Computed properties of TiIrO4 (Cmmm)

The starting structure is that of IrO2 (P4_2/mnm), with half of the Ir replaced by Ti in one ordered arrangement.

How was it computed?
PBEsol: plane-wave DFT (Quantum ESPRESSO), gave the structure
MACE-MPA-0: machine-learned potential, relaxed for itself

Computing times, on virtual CPUs of a shared server
Method | k-points | One run
PBEsol (Quantum ESPRESSO) | 8×8×11 | 2 min on 2 CPUs
r2SCAN (VASP) | 8×8×11 | not given
MACE-MPA-0 | n/a | under 1 s on 1 CPU
One run is the wall time to compute the 6-atom cell from scratch, at fixed geometry with those k-points, plus any analysis of its bands, orbitals and charges, which differs between methods.

The density of states is a broadened average over interpolated bands, and can be 20% or more from the value at the Fermi level itself. The k-mesh alone can make changes of about 3% in the density of states, so its trend here is hardly resolved.

What does the calculation predict?
Formation energy (eV/atom): PBEsol gives −1.949, MACE-MPA-0 gives −1.953
Volume per atom (Å³): PBEsol gives 10.54, MACE-MPA-0 gives 11.09
Bulk modulus (GPa): MACE-MPA-0 gives 207
Density of states at E_F (states/eV per atom): PBEsol gives 0.37

It has no band gap in PBEsol, and the states at the Fermi level are mainly Ir d and O p.

What is known of its stability?
At 0 K, MACE-MPA-0 finds it unstable, with imaginary vibration at the zone centre (down to 174i cm⁻¹).

Where are the atoms?
The crystal is orthorhombic (Cmmm). Its primitive cell in fractional coordinates:
a, b, c = 4.546, 4.546, 3.059 Å; α, β, γ = 90°, 90°, 90.35°
O 0.6928 0.6928 0
O 0.1941 0.8059 0.5
O 0.3072 0.3072 0
O 0.8059 0.1941 0.5
Ti 0.5 0.5 0.5
Ir 0 0 0